Relaxed structures: Ca2Ag4ZnAl3

One point defect at a time was put into Ca2Ag4ZnAl3: Ag vacancy (site 3 of 3); O interstitial. The perfect cell has 30 atoms. Its lattice was held, and the atoms relaxed.

Ca2Ag4ZnAl3 (P-4m2), relaxed in r2SCAN:
{"group": "P-4m2", "cell": {"a": 4.319, "c": 11.039}, "sites": [["Ag", "1a", 0, 0, 0], ["Ag", "1b", 0.5, 0.5, 0], ["Ag", "2g", 0, 0.5, 0.3632], ["Al", "1d", 0, 0, 0.5], ["Al", "2g", 0, 0.5, 0.1324], ["Ca", "2g", 0, 0.5, 0.7482], ["Zn", "1c", 0.5, 0.5, 0.5]]}

Ca2Ag4ZnAl3 (P-4m2), relaxed in r2SCAN+rVV10:
{"group": "P-4m2", "cell": {"a": 4.295, "c": 11.025}, "sites": [["Ag", "1a", 0, 0, 0], ["Ag", "1b", 0.5, 0.5, 0], ["Ag", "2g", 0, 0.5, 0.363], ["Al", "1d", 0, 0, 0.5], ["Al", "2g", 0, 0.5, 0.1329], ["Ca", "2g", 0, 0.5, 0.7479], ["Zn", "1c", 0.5, 0.5, 0.5]]}

A neutral Ag vacancy (site 3 of 3) in Ca2Ag4ZnAl3 (P-4m2), 30-atom cell, relaxed in r2SCAN:
29
Lattice="4.3195 4.3195 0 -4.3195 8.639 0 0 0 11.0392" pbc="T T T"
Al 2.16 4.319 1.49
Al -2.155 8.635 1.464
Al 2.155 8.643 1.464
Ca 0 2.16 2.73
Ca -0.006 6.481 2.792
Ca 0.006 10.797 2.792
Ag -2.147 4.296 4.042
Ag -2.173 8.662 4.042
Ag 2.16 4.319 4.087
Al 0 0.244 5.607
Zn 1.896 2.147 5.645
Al 0 4.076 5.607
Zn -2.16 6.479 5.551
Zn 2.423 6.492 5.645
Al 0 8.639 5.561
Ag 0.091 6.373 6.911
Ag -0.091 10.905 6.911
Ca -2.144 8.63 8.237
Ca 2.144 8.648 8.237
Ca 2.16 4.319 8.272
Al 0 2.16 9.541
Al 0.001 6.477 9.492
Al -0.001 10.801 9.492
Ag 0.001 4.332 11.014
Ag -2.16 6.479 10.996
Ag 2.149 6.476 11.014
Ag 0 8.639 10.995
Ag -2.149 10.802 11.014
Ag -0.001 12.946 11.014

A neutral Ag vacancy (site 3 of 3) in Ca2Ag4ZnAl3 (P-4m2), 30-atom cell, relaxed in PBEsol:
29
Lattice="4.2626 4.2626 0 -4.2626 8.5251 0 0 0 11.0559" pbc="T T T"
Al -2.128 4.255 1.472
Al 2.131 4.263 1.492
Al -2.135 8.533 1.472
Ca 0 2.131 2.758
Ca -0.009 6.396 2.8
Ca 0.009 10.654 2.8
Ag -2.113 4.235 4.035
Ag -2.15 8.553 4.035
Ag 2.131 4.263 4.073
Al 0 0.22 5.63
Al 0 4.043 5.63
Zn -2.131 6.394 5.554
Al 0 8.525 5.565
Zn 1.907 2.125 5.661
Zn 2.355 6.4 5.661
Ag 0.071 6.303 6.968
Ag -0.071 10.747 6.968
Ca -2.103 8.506 8.246
Ca 2.103 8.544 8.246
Ca 2.131 4.263 8.267
Al 0 2.131 9.446
Al 0.005 6.386 9.528
Al -0.005 10.664 9.528
Ag -0.003 0.017 11.016
Ag 2.113 2.139 11.014
Ag 0.003 4.245 11.016
Ag -2.131 6.394 11.033
Ag 2.15 6.386 11.014
Ag 0 8.525 11.028

A neutral Ag vacancy (site 3 of 3) in Ca2Ag4ZnAl3 (P-4m2), 30-atom cell, relaxed in r2SCAN+rVV10:
29
Lattice="4.2946 4.2946 0 -4.2946 8.5893 0 0 0 11.0251" pbc="T T T"
Al 2.147 4.295 1.491
Al -2.145 8.589 1.468
Al 2.145 8.59 1.468
Ca 0 2.147 2.735
Ca -0.005 6.442 2.793
Ca 0.005 10.736 2.793
Ag -2.13 4.271 4.037
Ag -2.165 8.613 4.037
Ag 2.147 4.295 4.08
Zn -2.147 6.442 5.54
Al -0.002 0.252 5.612
Zn 1.907 2.135 5.639
Al 0.002 4.043 5.612
Zn 2.388 6.454 5.639
Al 0 8.589 5.553
Ag 0.08 6.336 6.912
Ag -0.08 10.843 6.912
Ca -2.125 8.578 8.224
Ca 2.125 8.601 8.224
Ca 2.147 4.295 8.254
Al 0 2.147 9.481
Al 0.001 6.437 9.482
Al -0.001 10.742 9.482
Ag 2.147 2.152 10.992
Ag 0.001 4.296 10.995
Ag 4.293 4.294 10.995
Ag -2.147 6.442 10.989
Ag 2.147 6.437 10.992
Ag 0 8.589 10.986

A neutral O interstitial in Ca2Ag4ZnAl3 (P-4m2), 30-atom cell, relaxed in r2SCAN:
31
Lattice="4.3195 4.3195 0 -4.3195 8.639 0 0 0 11.0392" pbc="T T T"
Ag 0.113 4.224 0.006
Ag -0.113 8.734 0.006
Ag 2.16 2.16 0.509
Al -2.16 4.319 1.313
Al 2.238 4.448 1.572
Al -2.238 8.511 1.572
Ca 0 6.479 2.679
Ca 0.019 2.227 2.878
Ca -0.019 10.731 2.878
Ag -2.16 4.319 3.879
Ag 2.15 4.391 4.095
Ag -2.15 8.568 4.095
Al 0 0 5.534
Zn 2.16 2.16 5.456
Al -0.065 4.467 5.51
Zn -1.972 6.384 5.486
Zn 1.972 6.575 5.486
Al 0.065 8.492 5.51
Ag -0.129 2.24 6.838
Ag 0.129 10.718 6.838
Ag 0 6.479 7.242
Ca 2.195 4.382 8.126
Ca -2.195 8.577 8.126
Ca -2.16 4.319 8.364
O 2.16 2.16 8.999
Al 0.342 2.147 9.403
Al -0.342 10.812 9.403
Al 0 6.479 9.774
Ag 2.348 6.433 10.949
Ag -2.348 6.526 10.949
Ag 0 0 10.953

A neutral O interstitial in Ca2Ag4ZnAl3 (P-4m2), 30-atom cell, relaxed in PBEsol:
31
Lattice="4.2626 4.2626 0 -4.2626 8.5251 0 0 0 11.0559" pbc="T T T"
Ag 0.092 4.203 0.007
Ag -0.092 8.585 0.007
Ag 2.131 2.131 0.487
Al -2.131 4.263 1.354
Al 2.197 4.405 1.561
Al -2.197 8.382 1.561
Ca 0 6.394 2.714
Ca 0.03 2.191 2.865
Ca -0.03 10.597 2.865
Ag -2.131 4.263 3.891
Ag 2.133 4.321 4.068
Ag -2.133 8.466 4.068
Al 0 0 5.547
Zn 2.131 2.131 5.481
Al -0.051 4.377 5.509
Zn -1.984 6.313 5.489
Zn 1.984 6.475 5.489
Al 0.051 8.41 5.509
Ag -0.117 2.203 6.903
Ag 0.117 10.585 6.903
Ag 0 6.394 7.202
Ca 2.166 4.315 8.155
Ca -2.166 8.473 8.155
Ca -2.131 4.263 8.356
O 2.131 2.131 9.025
Al 0.304 2.126 9.456
Al -0.304 10.661 9.456
Al 0 6.394 9.715
Ag 0 0 10.99
Ag -2.288 6.419 10.953
Ag 2.288 6.369 10.953

A neutral O interstitial in Ca2Ag4ZnAl3 (P-4m2), 30-atom cell, relaxed in r2SCAN+rVV10:
31
Lattice="4.2946 4.2946 0 -4.2946 8.5893 0 0 0 11.0251" pbc="T T T"
Ag 0.11 4.207 0.006
Ag -0.11 8.677 0.006
Ag 2.147 2.147 0.499
Al -2.147 4.295 1.321
Al 2.225 4.426 1.572
Al -2.225 8.458 1.572
Ca 0 6.442 2.681
Ca 0.023 2.214 2.874
Ca -0.023 10.67 2.874
Ag -2.147 4.295 3.874
Ag 2.141 4.362 4.084
Ag -2.141 8.522 4.084
Al 0 0 5.53
Zn 2.147 2.147 5.457
Al -0.062 4.436 5.5
Zn -1.971 6.35 5.478
Zn 1.971 6.534 5.478
Al 0.062 8.448 5.5
Ag -0.125 2.228 6.841
Ag 0.125 10.656 6.841
Ag 0 6.442 7.221
Ca 2.182 4.358 8.118
Ca -2.182 8.526 8.118
Ca -2.147 4.295 8.349
O 2.147 2.147 8.995
Al 0.329 2.135 9.394
Al -0.329 10.749 9.394
Al 0 6.442 9.743
Ag 0 0 10.942
Ag 2.33 6.399 10.931
Ag -2.33 6.485 10.931
